Relaxed structures: NbMoS4

Shear strain was applied to NbMoS4 between [11-20] and [1-100]. The strain is the decrease of the right angle between them, in hundredths of a radian. Only the atoms relaxed in the strained cells.

NbMoS4 (R3m), relaxed in r2SCAN+D3(BJ):
{"group": "R3m", "cell": {"a": 3.254, "c": 36.23}, "sites": [["Mo", "3a", 0, 0, 0.9999], ["Nb", "3a", 0, 0, 0.5001], ["S", "3a", 0, 0, 0.2912], ["S", "3a", 0, 0, 0.3753], ["S", "3a", 0, 0, 0.7899], ["S", "3a", 0, 0, 0.8769]]}

NbMoS4 (R3m), relaxed in rVV10:
{"group": "R3m", "cell": {"a": 3.298, "c": 36.473}, "sites": [["Mo", "3a", 0, 0, 0], ["Nb", "3a", 0, 0, 0.4999], ["S", "3a", 0, 0, 0.1228], ["S", "3a", 0, 0, 0.2105], ["S", "3a", 0, 0, 0.6243], ["S", "3a", 0, 0, 0.7091]]}

NbMoS4 (R3m), relaxed in HSE06+D3(BJ):
{"group": "R3m", "cell": {"a": 3.196, "c": 34.837}, "sites": [["Mo", "3a", 0, 0, 0.0001], ["Nb", "3a", 0, 0, 0.4998], ["S", "3a", 0, 0, 0.1213], ["S", "3a", 0, 0, 0.2118], ["S", "3a", 0, 0, 0.6233], ["S", "3a", 0, 0, 0.7104]]}

NbMoS4 (R3m), +1.5% shear strain between [11-20] and [1-100], relaxed in r2SCAN+D3(BJ):
6
Lattice="3.2535 0.0244 0 -1.6479 -2.8298 0 -0.0141 -1.8784 -12.0731" pbc="T T T"
S -0.03 -3.757 -10.553
S 1.604 -2.805 -7.612
Nb 1.625 -0.927 -6.032
S 1.605 -2.805 -4.457
S -0.017 -1.878 -1.527
Mo -1.646 -2.83 -0.003

NbMoS4 (R3m), +1.5% shear strain between [11-20] and [1-100], relaxed in rVV10:
6
Lattice="3.2982 0.0247 0 -1.6705 -2.8687 0 -0.0143 -1.9042 -12.1594" pbc="T T T"
S -0.03 -3.808 -10.615
S 1.626 -2.844 -7.678
Nb 1.647 -0.94 -6.077
S 1.626 -2.844 -4.48
S -0.016 -1.904 -1.549
Mo 0.002 0 -0.001

NbMoS4 (R3m), +1.5% shear strain between [11-20] and [1-100], relaxed in HSE06+D3(BJ):
6
Lattice="3.1958 0.024 0 -1.6187 -2.7797 0 -0.0138 -1.8451 -11.6134" pbc="T T T"
S -0.03 -3.69 -10.099
S 1.576 -2.756 -7.38
Nb 1.596 -0.91 -5.801
S 1.577 -2.756 -4.228
S -0.017 -1.845 -1.523
Mo -1.617 -2.78 -0.003

NbMoS4 (R3m), +3% shear strain between [11-20] and [1-100], relaxed in r2SCAN+D3(BJ):
6
Lattice="3.2535 0.0488 0 -1.669 -2.842 0 -0.0282 -1.8784 -12.0731" pbc="T T T"
S -0.061 -3.757 -10.553
S 1.581 -2.793 -7.612
Nb 1.624 -0.915 -6.032
S 1.582 -2.793 -4.457
S -0.033 -1.878 -1.527
Mo 0.004 0 -0.003

NbMoS4 (R3m), +3% shear strain between [11-20] and [1-100], relaxed in rVV10:
6
Lattice="3.2982 0.0495 0 -1.6919 -2.881 0 -0.0286 -1.9042 -12.1594" pbc="T T T"
S -0.061 -3.808 -10.616
S 1.602 -2.832 -7.678
Nb 1.645 -0.928 -6.076
S 1.603 -2.832 -4.48
S -0.033 -1.904 -1.549
Mo 0.005 0 -0.001

NbMoS4 (R3m), +3% shear strain between [11-20] and [1-100], relaxed in HSE06+D3(BJ):
6
Lattice="3.1958 0.0479 0 -1.6394 -2.7917 0 -0.0277 -1.8451 -11.6134" pbc="T T T"
S -0.06 -3.69 -10.1
S 1.554 -2.744 -7.38
Nb 1.595 -0.898 -5.801
S 1.555 -2.744 -4.228
S -0.034 -1.845 -1.523
Mo 0.003 0 -0.003

NbMoS4 (R3m), +4.5% shear strain between [11-20] and [1-100], relaxed in r2SCAN+D3(BJ):
6
Lattice="3.2535 0.0732 0 -1.6901 -2.8542 0 -0.0423 -1.8784 -12.0731" pbc="T T T"
S -0.091 -3.756 -10.553
S 1.558 -2.781 -7.612
Nb 1.623 -0.903 -6.032
S 1.56 -2.781 -4.457
S -0.05 -1.878 -1.527
Mo 0.006 0 -0.003

NbMoS4 (R3m), +4.5% shear strain between [11-20] and [1-100], relaxed in rVV10:
6
Lattice="3.2982 0.0742 0 -1.7133 -2.8934 0 -0.0428 -1.9042 -12.1594" pbc="T T T"
S -0.091 -3.808 -10.616
S 1.578 -2.819 -7.677
Nb 1.644 -0.916 -6.076
S 1.58 -2.819 -4.48
S -0.049 -1.904 -1.549
Mo 0.007 0 -0.002

NbMoS4 (R3m), +4.5% shear strain between [11-20] and [1-100], relaxed in HSE06+D3(BJ):
6
Lattice="3.1958 0.0719 0 -1.6602 -2.8036 0 -0.0415 -1.8451 -11.6134" pbc="T T T"
S -0.09 -3.69 -10.1
S 1.531 -2.732 -7.38
Nb 1.594 -0.887 -5.801
S 1.534 -2.732 -4.227
S -0.05 -1.845 -1.523
Mo 0.005 -0.001 -0.004
